Relaxed structures: CaPt2

In CaPt2, one Pt atom in 16 was replaced by Cu, Zn or In. All runs used one cell of 24 atoms, in which the atoms and the lattice relaxed.

Cu substituting for Pt in CaPt2 (Fd-3m), 1 in 16, relaxed in r2SCAN (VASP):
{"group": "R-3m", "cell": {"a": 10.849, "c": 13.128}, "sites": [["Ca", "6c", 0, 0, 0.3743], ["Ca", "18h", 0.0017, 0.5008, 0.3751], ["Cu", "3a", 0, 0, 0], ["Pt", "9e", 0, 0.5, 0], ["Pt", "18g", 0, 0.2507, 0.5], ["Pt", "18h", 0.0829, 0.1658, 0.1618]]}

Cu substituting for Pt in CaPt2 (Fd-3m), 1 in 16, relaxed in PBE (VASP):
{"group": "R-3m", "cell": {"a": 10.92, "c": 13.226}, "sites": [["Ca", "6c", 0, 0, 0.3745], ["Ca", "18h", 0.0016, 0.5008, 0.375], ["Cu", "3a", 0, 0, 0], ["Pt", "9e", 0, 0.5, 0], ["Pt", "18g", 0, 0.2507, 0.5], ["Pt", "18h", 0.0829, 0.1658, 0.1624]]}

Zn substituting for Pt in CaPt2 (Fd-3m), 1 in 16, relaxed in r2SCAN (VASP):
{"group": "R-3m", "cell": {"a": 10.88, "c": 13.118}, "sites": [["Ca", "6c", 0, 0, 0.3747], ["Ca", "18h", 0.0045, 0.5022, 0.3753], ["Pt", "9e", 0, 0.5, 0], ["Pt", "18g", 0, 0.2506, 0.5], ["Pt", "18h", 0.0835, 0.167, 0.1608], ["Zn", "3a", 0, 0, 0]]}

Zn substituting for Pt in CaPt2 (Fd-3m), 1 in 16, relaxed in PBE (VASP):
{"group": "R-3m", "cell": {"a": 10.951, "c": 13.216}, "sites": [["Ca", "6c", 0, 0, 0.3748], ["Ca", "18h", 0.0044, 0.5022, 0.3753], ["Pt", "9e", 0, 0.5, 0], ["Pt", "18g", 0, 0.2506, 0.5], ["Pt", "18h", 0.0835, 0.167, 0.1614], ["Zn", "3a", 0, 0, 0]]}

In substituting for Pt in CaPt2 (Fd-3m), 1 in 16, relaxed in r2SCAN (VASP):
{"group": "R-3m", "cell": {"a": 10.94, "c": 13.216}, "sites": [["Ca", "6c", 0, 0, 0.3762], ["Ca", "18h", 0.0094, 0.5047, 0.3754], ["In", "3a", 0, 0, 0], ["Pt", "9e", 0, 0.5, 0], ["Pt", "18g", 0, 0.2495, 0.5], ["Pt", "18h", 0.085, 0.17, 0.1649]]}

In substituting for Pt in CaPt2 (Fd-3m), 1 in 16, relaxed in PBE (VASP):
{"group": "R-3m", "cell": {"a": 11.011, "c": 13.312}, "sites": [["Ca", "6c", 0, 0, 0.3762], ["Ca", "18h", 0.0093, 0.5046, 0.3754], ["In", "3a", 0, 0, 0], ["Pt", "9e", 0, 0.5, 0], ["Pt", "18g", 0, 0.2496, 0.5], ["Pt", "18h", 0.085, 0.17, 0.1653]]}
